Relaxed structures: Mn2STe

In Mn2STe, every S atom was replaced by O or Se. Each began in the structure of Mn2STe, and the atoms and the lattice relaxed within its symmetry.

Mn2SeTe (P-6m2), held on the lattice of Mn2STe, spin-polarized, relaxed in PBE (VASP):
{"group": "P-6m2", "cell": {"a": 3.774, "c": 6.358}, "sites": [["Mn", "2h", "1/3", "2/3", 0.2701], ["Se", "1b", 0, 0, 0.5], ["Te", "1e", "2/3", "1/3", 0]]}
